SbGa3P3As (Cm)

This crystal was built from InGa3P3As (Cm; itself made from GaP by substitution) by replacing In by Sb.

How was it computed?
VASP relaxed the cell in PBE, with PBE PAW potentials (P, Ga_d, As, Sb), a 450 eV cutoff, Gaussian smearing of 0.1 eV.

Computing times, on virtual CPUs of a shared server
Method | k-points | One run
PBE (VASP) | 10×10×6 | 2.9 min on 6 CPUs
One run is the wall time to compute the 8-atom cell from scratch, at fixed geometry with those k-points, plus any analysis of its bands, orbitals and charges, which differs between methods.

The density of states is a broadened average over interpolated bands, and can be 20% or more from the value at the Fermi level itself. The formation energy's elemental references include orthorhombic P.

Where are the atoms?
Monoclinic, Cm (No. 8), with a = 14.274 Å, b = 3.929 Å, c = 6.954 Å, β = 109.4°
P 2a (0.8140, 0, 0.941), 2a (0.3289, 0, 0.393), 2a (0.5701, 0, 0.223)
Ga 2a (0.9953, 0, 0.034), 2a (0.5038, 0, 0.508), 2a (0.7471, 0, 0.227)
As 2a (0.0524, 0, 0.735)
Sb 2a (0.2383, 0, 0.688)

What does the calculation predict?
Property | PBE
Formation energy (eV/atom) | −0.121
Volume per atom (Å³) | 22.99
Density of states at E_F (states/eV per atom) | 0.10

It has no band gap in PBE. The tight-binding model GFN1-xTB has no result, as it relaxes the crystal to another structure. The machine-learned potential MACE-MPA-0 has no result, as it relaxes the crystal to another structure.